TiTaNbRu3 (P3m1)

The starting structure is that of NbRu (Pm-3m), with 1/3 of the Nb replaced by Ta and 1/3 of the Nb replaced by Ti in one ordered arrangement.

How was it computed?
Structure relaxed by r2SCAN in a DFT program. Relaxed separately: the hybrid HSE06.

Computing times, on virtual CPUs of a shared AMD EPYC server
Method | k-points | One run
r2SCAN | 10×10×7 | 62 s on 1 CPU
r2SCAN+SOC | 10×10×7 | 94 s on 2 CPUs
HSE06 | 8×8×6 | 81 s on 4 CPUs
One run is the wall time to compute the 6-atom cell from scratch, at fixed geometry with those k-points, plus any analysis of its bands, orbitals and charges, which differs between methods.

The plasma energy is the unscreened one, from the bands' slopes on the Fermi surface, which was sampled on a fine grid of its own, and not on the k-mesh. It is not the plasmon's energy, which is shifted by transitions between bands. Among metals that have been measured, Drude fits to optical data mostly come within 10% of such values for simple and noble metals. They are up to about 40% lower for transition metals and their compounds, and lower still for strongly correlated ones. The mean over directions is a root mean square. Spin-orbit coupling can matter with Ta: in tests on metals with 5d elements, it lowered the plasma energy by 5% typically and 17% at most. The product ρλ of resistivity and mean free path follows from the Fermi surface alone, which was sampled on a fine grid of its own, and not on the k-mesh. It assumes one mean free path λ for all electrons, and gives neither ρ nor λ by itself. The smaller it is, the less resistivity a thin film's or wire's surfaces add. As a guide to real films it is rough: among metals that have been measured, fits to resistivity against thickness match it for some, and are larger for most, at times tenfold. The mean over directions is a harmonic one. Spin-orbit coupling can matter with Ta: in tests on W and Pt, it raised ρλ by 10 to 25%. HSE06 tends to make a metal's bands too wide and its moments too large, so a GGA is often nearer to measurement.

Where are the atoms?
data_TiTaNbRu3
_symmetry_space_group_name_H-M 'P3m1'
_symmetry_Int_Tables_number 156
_cell_length_a 4.423
_cell_length_b 4.423
_cell_length_c 5.423
_cell_angle_alpha 90
_cell_angle_beta 90
_cell_angle_gamma 120
loop_
_atom_site_label
_atom_site_fract_x
_atom_site_fract_y
_atom_site_fract_z
Ti1 0.3333 0.6667 0.6706
Nb1 0 0 0.9932
Ru1 0.6667 0.3333 0.8267
Ru2 0 0 0.5
Ru3 0.3333 0.6667 0.1748
Ta1 0.6667 0.3333 0.3347

What does the calculation predict?
Property | r2SCAN | HSE06
Formation energy (eV/atom) | −0.469 | −0.587
Volume per atom (Å³) | 15.32 | 15.12
Drude plasma energy (mean over directions), in eV | 4.37 | n/a
Resistivity times mean free path, ρλ (mean over directions), in 10⁻¹⁶ Ω m² | 9.0 | n/a

It has no band gap in r2SCAN. It has none in HSE06 either.

What is known of its stability?
At 0 K, PBEsol in a DFT program finds an imaginary vibration in a supercell of 192 atoms, which may only come from too few k-points.